Magnetic moments of NdCoGa3 (Pm-3m)

The starting structure is that of TmRuGa3 (Pm-3m), with Tm replaced by Nd, and Ru replaced by Co.

Method
VASP relaxed the atoms and the lattice in PBE, with PBE PAW potentials (Co, Ga_d, Nd_3), a 520 eV cutoff, Gaussian smearing of 0.1 eV and 4×4×4 k-points along the computed cell's own vectors. The spins are collinear and spin–orbit coupling is left out, so no moment has an orbital part. An atom's moment is the part within a sphere round it, so the atoms' moments needn't add up to the cell's.

Computing times, on virtual CPUs of a shared server
Method | k-points | Work | Runs | Total CPU time
PBE (VASP) | 4×4×4 | 1 cell of 15 atoms, relaxed | 3 | 45 min
A total includes any relaxation, mostly from another method's geometry, and further runs for band edges, spin states, other properties or references, whose cells and meshes can differ.

The 4f electrons of Nd are frozen in the core, as in Nd³⁺, so no computed moment includes theirs. By Hund's rules the free ion has 3.27 μB, from spin and orbit together, and a crystal's field can lower that. The PBE formation energy is against the pure elements, each relaxed by the same method, and has no fitted corrections. In a test on known compounds, such values lay typically 0.05 eV per atom from measured enthalpies, and over 0.18 in one case of ten. It doesn't show whether the crystal is stable against other compounds.

Structure
The crystal is cubic, Pm-3m (No. 221), with a = 6.449 Å. These and the sites are of the conventional cell, and the computed one has 15 atoms.

Element | Site | Position | Spin moment in PBE, without the 4f electrons of Nd (μB)
Co | 3d | 0, 0, 1/2 | 0.24
Ga | 1b | 1/2, 1/2, 1/2 | 0.00
Ga | 8g | 0.2051, 0.2051, 0.2051 | 0.00
Nd | 3c | 0, 1/2, 1/2 | 0.00

Results
Property | Method and value
Net spin moment of the 15-atom cell, without the 4f electrons of Nd | PBE gives 0.69 μB
Formation energy | PBE gives −0.452 eV/atom
Volume | PBE gives 17.88 Å³ per atom

In PBE the state given has parallel spins, and no gap or one of under 0.1 eV. Its spins started with sizes of 2.5 μB on Co. The crystal was first relaxed from a start with parallel spins, and one other pattern of signs was then tried at that geometry. That ended with much the same moments as the first. An order that wasn't tried may lie lower. The relaxation kept the symmetry of the atoms and their starting spins. Any distortions of under 0.02 Å were then averaged out.